Relaxed structures: ZnGa2Se4

Superlattices of ZnGa2Se4 and ZnGa2S4 were built with (001) interfaces. Each has n planes of Se and then n of S, and n was varied. Each stands free: its atoms and lattice relaxed, so the two kinds of layer share one in-plane lattice. The two pure crystals are given unstrained, in the same structure.

ZnGa2Se4 (P-42m), relaxed in HSE06 (VASP):
{"group": "P-42m", "cell": {"a": 5.468, "c": 5.659}, "sites": [["Ga", "2f", 0, 0.5, 0.5], ["Se", "4n", 0.2662, 0.2662, 0.2409], ["Zn", "1a", 0, 0, 0]]}

ZnGa2Se2S2 (Cmm2), 1 + 1 superlattice, relaxed in HSE06 (VASP):
{"group": "Cmm2", "cell": {"a": 7.474, "b": 7.645, "c": 5.538}, "sites": [["Ga", "4c", 0.25, 0.25, 0.4918], ["S", "4e", 0, 0.2561, 0.2466], ["Se", "4d", 0.2293, 0.5, 0.7573], ["Zn", "2a", 0, 0, 0.0085]]}

ZnGa2Se2S2 (Cmm2), 1 + 1 superlattice, relaxed in PBEsol (VASP):
{"group": "Cmm2", "cell": {"a": 7.423, "b": 7.583, "c": 5.424}, "sites": [["Ga", "4c", 0.25, 0.25, 0.4916], ["S", "4e", 0, 0.2595, 0.2389], ["Se", "4d", 0.2252, 0.5, 0.7654], ["Zn", "2a", 0, 0, 0.0084]]}

ZnGa2Se2S2 (Cmm2), 1 + 1 superlattice, relaxed in r2SCAN (VASP):
{"group": "Cmm2", "cell": {"a": 7.469, "b": 7.627, "c": 5.489}, "sites": [["Ga", "4c", 0.25, 0.25, 0.4915], ["S", "4e", 0, 0.2568, 0.2438], ["Se", "4d", 0.2294, 0.5, 0.76], ["Zn", "2a", 0, 0, 0.0095]]}

ZnGa2Se2S2 (P-42m), 2 + 2 superlattice, relaxed in PBEsol (VASP):
{"group": "P-42m", "cell": {"a": 5.297, "c": 10.86}, "sites": [["Ga", "2e", 0, 0.5, 0], ["Ga", "2f", 0, 0.5, 0.5], ["S", "4n", 0.2621, 0.2621, 0.8758], ["Se", "4n", 0.2732, 0.2732, 0.361], ["Zn", "2g", 0, 0, 0.2405]]}

ZnGa2Se2S2 (P-42m), 2 + 2 superlattice, relaxed in r2SCAN (VASP):
{"group": "P-42m", "cell": {"a": 5.33, "c": 10.99}, "sites": [["Ga", "2e", 0, 0.5, 0], ["Ga", "2f", 0, 0.5, 0.5], ["S", "4n", 0.2591, 0.2591, 0.8782], ["Se", "4n", 0.2691, 0.2691, 0.3638], ["Zn", "2g", 0, 0, 0.2402]]}
